Relaxed structures: InAl5N6

One point defect at a time was put into InAl5N6: Al vacancy (site 2 of 5); Al vacancy (site 5 of 5). The perfect cell has 48 atoms. Its lattice was held, and the atoms relaxed.

InAl5N6 (P3m1), relaxed in LDA (VASP):
{"group": "P3m1", "cell": {"a": 3.154, "c": 15.36}, "sites": [["Al", "1a", 0, 0, 0.1604], ["Al", "1a", 0, 0, 0.8402], ["Al", "1c", "2/3", "1/3", 0.0003], ["Al", "1c", "2/3", "1/3", 0.3203], ["Al", "1c", "2/3", "1/3", 0.68], ["In", "1a", 0, 0, 0.5022], ["N", "1a", 0, 0, 0.283], ["N", "1a", 0, 0, 0.6435], ["N", "1a", 0, 0, 0.9628], ["N", "1c", "2/3", "1/3", 0.1229], ["N", "1c", "2/3", "1/3", 0.4416], ["N", "1c", "2/3", "1/3", 0.8028]]}

A neutral Al vacancy (site 2 of 5) in InAl5N6 (P3m1), 48-atom cell, spin-polarized, relaxed in LDA (VASP):
{"group": "P3m1", "cell": {"a": 6.308, "c": 15.36}, "sites": [["Al", "1a", 0, 0, 0.0012], ["Al", "1a", 0, 0, 0.68], ["Al", "1c", "2/3", "1/3", 0.1592], ["Al", "1c", "2/3", "1/3", 0.8395], ["Al", "3d", 0.0019, 0.501, 0.6809], ["Al", "3d", 0.1663, 0.3326, 0.8404], ["Al", "3d", 0.1683, 0.3366, 0.1592], ["Al", "3d", 0.5006, 0.0013, 0.9991], ["Al", "3d", 0.5034, 0.0069, 0.3237], ["In", "1c", "2/3", "1/3", 0.5077], ["In", "3d", 0.1628, 0.3257, 0.5019], ["N", "1a", 0, 0, 0.1249], ["N", "1a", 0, 0, 0.4349], ["N", "1a", 0, 0, 0.8024], ["N", "1c", "2/3", "1/3", 0.2835], ["N", "1c", "2/3", "1/3", 0.6462], ["N", "1c", "2/3", "1/3", 0.9611], ["N", "3d", 0.0008, 0.5004, 0.803], ["N", "3d", 0.1662, 0.3324, 0.9626], ["N", "3d", 0.167, 0.3339, 0.6437], ["N", "3d", 0.1908, 0.3817, 0.2796], ["N", "3d", 0.5012, 0.0025, 0.1207], ["N", "3d", 0.5014, 0.0029, 0.4449]]}
